Relaxed structures: MgCdSiGeO6

Biaxial strain was applied to MgCdSiGeO6 in the (0001) plane. Positive strain is tensile. Indices refer to the conventional cell of the ordered crystal (R3). The atoms and the rest of the lattice relaxed, so that the only stress is the imposed one.

MgCdSiGeO6 (R3), relaxed in PBE (VASP):
{"group": "R3", "cell": {"a": 5.0, "c": 14.386}, "sites": [["Cd", "3a", 0, 0, 0.628], ["Ge", "3a", 0, 0, 0.1563], ["Mg", "3a", 0, 0, 0.3603], ["O", "9b", 0.0008, 0.5913, 0.5748], ["O", "9b", 0.0104, 0.3058, 0.7634], ["Si", "3a", 0, 0, 0.8408]]}

MgCdSiGeO6 (R3), +0.75% biaxial strain in the (0001) plane, relaxed in PBE (VASP):
{"group": "R3", "cell": {"a": 5.038, "c": 14.322}, "sites": [["Cd", "3a", 0, 0, 0.3729], ["Ge", "3a", 0, 0, 0.8439], ["Mg", "3a", 0, 0, 0.6391], ["O", "9b", 0.0387, 0.3611, 0.9034], ["O", "9b", 0.076, 0.7419, 0.7584], ["Si", "3a", 0, 0, 0.159]]}

MgCdSiGeO6 (R3), +1.5% biaxial strain in the (0001) plane, relaxed in PBE (VASP):
{"group": "R3", "cell": {"a": 5.075, "c": 14.26}, "sites": [["Cd", "3a", 0, 0, 0.6263], ["Ge", "3a", 0, 0, 0.156], ["Mg", "3a", 0, 0, 0.3615], ["O", "9b", 0.0007, 0.5917, 0.5751], ["O", "9b", 0.0113, 0.3052, 0.7632], ["Si", "3a", 0, 0, 0.8412]]}

MgCdSiGeO6 (R3), +2.25% biaxial strain in the (0001) plane, relaxed in PBE (VASP):
{"group": "R3", "cell": {"a": 5.113, "c": 14.2}, "sites": [["Cd", "3a", 0, 0, 0.6256], ["Ge", "3a", 0, 0, 0.1559], ["Mg", "3a", 0, 0, 0.362], ["O", "9b", 0.0007, 0.592, 0.5753], ["O", "9b", 0.0116, 0.3049, 0.7631], ["Si", "3a", 0, 0, 0.8414]]}

MgCdSiGeO6 (R3), +2.25% biaxial strain in the (0001) plane, other dimensions held, relaxed in PBE (VASP):
{"group": "R3", "cell": {"a": 5.113, "c": 14.386}, "sites": [["Cd", "3a", 0, 0, 0.6265], ["Ge", "3a", 0, 0, 0.1566], ["Mg", "3a", 0, 0, 0.363], ["O", "9b", 0.001, 0.593, 0.5743], ["O", "9b", 0.0125, 0.3052, 0.7634], ["Si", "3a", 0, 0, 0.8408]]}
